Relaxed structures: Li2O

In Li2O, every Li atom was replaced by Na, K, Cu or Ag. Each began in the structure of Li2O, and the atoms and the lattice relaxed within its symmetry.

Li2O (P42/mnm), relaxed in PBEsol (VASP):
{"group": "P4_2/mnm", "cell": {"a": 4.288, "c": 3.065}, "sites": [["Li", "4f", 0.1884, 0.8116, 0.5], ["O", "2a", 0, 0, 0]]}

Li2O (P42/mnm), relaxed in LDA (SIESTA):
{"group": "P4_2/mnm", "cell": {"a": 4.265, "c": 3.034}, "sites": [["Li", "4f", 0.1888, 0.8112, 0.5], ["O", "2a", 0, 0, 0]]}

Na2O (P42/mnm), relaxed in PBEsol (VASP):
{"group": "P4_2/mnm", "cell": {"a": 5.224, "c": 3.636}, "sites": [["Na", "4f", 0.1909, 0.8091, 0.5], ["O", "2a", 0, 0, 0]]}

K2O (P42/mnm), relaxed in LDA (SIESTA):
{"group": "P4_2/mnm", "cell": {"a": 5.874, "c": 4.072}, "sites": [["K", "4f", 0.1885, 0.8115, 0.5], ["O", "2a", 0, 0, 0]]}

Cu2O (P42/mnm), unstable to distortion according to a learned potential, relaxed in PBEsol (VASP):
{"group": "P4_2/mnm", "cell": {"a": 4.921, "c": 2.749}, "sites": [["Cu", "4f", 0.2243, 0.7757, 0.5], ["O", "2a", 0, 0, 0]]}

Cu2O (P42/mnm), unstable to distortion according to a learned potential, relaxed in LDA (SIESTA):
{"group": "P4_2/mnm", "cell": {"a": 4.851, "c": 2.713}, "sites": [["Cu", "4f", 0.2227, 0.7773, 0.5], ["O", "2a", 0, 0, 0]]}

Ag2O (P42/mnm), unstable to distortion according to a learned potential, relaxed in PBEsol (VASP):
{"group": "P4_2/mnm", "cell": {"a": 5.545, "c": 2.969}, "sites": [["Ag", "4f", 0.2242, 0.7758, 0.5], ["O", "2a", 0, 0, 0]]}
